Relaxed structures: Fe3CoPtNi3

In Fe3CoPtNi3, a fraction x of the Pt atoms was replaced by Pd. Every composition used one cell of 16 atoms with 2 of these sites, and the atoms and the lattice relaxed.

Fe3CoPtNi3 (Pmm2), spin-polarized, relaxed in r2SCAN (VASP):
{"group": "Pmm2", "cell": {"a": 3.509, "b": 3.666, "c": 7.341}, "sites": [["Co", "1c", 0.5, 0, 0.7543], ["Fe", "1a", 0, 0, 0.5123], ["Fe", "1b", 0, 0.5, 0.2433], ["Fe", "1b", 0, 0.5, 0.7566], ["Ni", "1a", 0, 0, 0.9886], ["Ni", "1d", 0.5, 0.5, 0.5029], ["Ni", "1d", 0.5, 0.5, 0.994], ["Pt", "1c", 0.5, 0, 0.2479]]}

Fe3CoPtNi3 (Pmm2), spin-polarized, relaxed in PBEsol (VASP):
{"group": "Pmm2", "cell": {"a": 3.564, "b": 3.574, "c": 7.144}, "sites": [["Co", "1a", 0, 0, 0.7522], ["Fe", "1c", 0.5, 0, 0.5111], ["Fe", "1d", 0.5, 0.5, 0.2502], ["Fe", "1d", 0.5, 0.5, 0.7522], ["Ni", "1b", 0, 0.5, 0.5074], ["Ni", "1b", 0, 0.5, 0.9896], ["Ni", "1c", 0.5, 0, 0.9889], ["Pt", "1a", 0, 0, 0.2483]]}

Fe6Co2PdPtNi6 (Fmm2), spin-polarized, relaxed in PBEsol (VASP):
{"group": "Fmm2", "cell": {"a": 7.124, "b": 7.138, "c": 14.269}, "sites": [["Co", "4a", 0, 0, 0.1245], ["Co", "4a", 0, 0, 0.6232], ["Fe", "8b", 0.25, 0.25, 0.1238], ["Fe", "8b", 0.25, 0.25, 0.375], ["Fe", "8d", 0.2497, 0, 0.2444], ["Ni", "8c", 0, 0.2498, 0.0051], ["Ni", "8c", 0, 0.2499, 0.7465], ["Ni", "8d", 0.2497, 0, 0.0055], ["Pd", "4a", 0, 0, 0.376], ["Pt", "4a", 0, 0, 0.8758]]}

Fe3CoPdNi3 (Pmm2), spin-polarized, relaxed in r2SCAN (VASP):
{"group": "Pmm2", "cell": {"a": 3.52, "b": 3.643, "c": 7.302}, "sites": [["Co", "1c", 0.5, 0, 0.7552], ["Fe", "1a", 0, 0, 0.5111], ["Fe", "1b", 0, 0.5, 0.2452], ["Fe", "1b", 0, 0.5, 0.7559], ["Ni", "1a", 0, 0, 0.989], ["Ni", "1d", 0.5, 0.5, 0.5026], ["Ni", "1d", 0.5, 0.5, 0.9939], ["Pd", "1c", 0.5, 0, 0.2471]]}

Fe3CoPdNi3 (Pmm2), spin-polarized, relaxed in PBEsol (VASP):
{"group": "Pmm2", "cell": {"a": 3.56, "b": 3.565, "c": 7.122}, "sites": [["Co", "1a", 0, 0, 0.7526], ["Fe", "1c", 0.5, 0, 0.5111], ["Fe", "1d", 0.5, 0.5, 0.2499], ["Fe", "1d", 0.5, 0.5, 0.7526], ["Ni", "1b", 0, 0.5, 0.5067], ["Ni", "1b", 0, 0.5, 0.9898], ["Ni", "1c", 0.5, 0, 0.9893], ["Pd", "1a", 0, 0, 0.2481]]}
